Relaxed structures: CaMnSi

The amount of Fe in CaMnSi was varied, by putting it in place of one Mn atom in cells of 24 and 12 atoms. In each cell the atoms and the lattice relaxed.

Fe substituting for Mn in CaMnSi (P4/nmm), 12.5% Fe, spin-polarized, relaxed in PBE (VASP):
{"group": "I-4m2", "cell": {"a": 7.849, "c": 15.446}, "sites": [["Ca", "8i", 0, 0.2497, 0.8371], ["Ca", "8i", 0, 0.2503, 0.3375], ["Fe", "2a", 0, 0, 0], ["Mn", "2b", 0, 0, 0.5], ["Mn", "4f", 0, 0.5, 0.5002], ["Mn", "8g", 0.2491, 0.2491, 0], ["Si", "8i", 0, 0.2475, 0.088], ["Si", "8i", 0, 0.2495, 0.5883]]}

Fe substituting for Mn in CaMnSi (P4/nmm), 25% Fe, spin-polarized, relaxed in PBE (VASP):
{"group": "I-42m", "cell": {"a": 5.538, "c": 15.389}, "sites": [["Ca", "8i", 0.2492, 0.2492, 0.3368], ["Fe", "2a", 0, 0, 0], ["Mn", "2b", 0, 0, 0.5], ["Mn", "4c", 0, 0.5, 0], ["Si", "8i", 0.247, 0.247, 0.089]]}
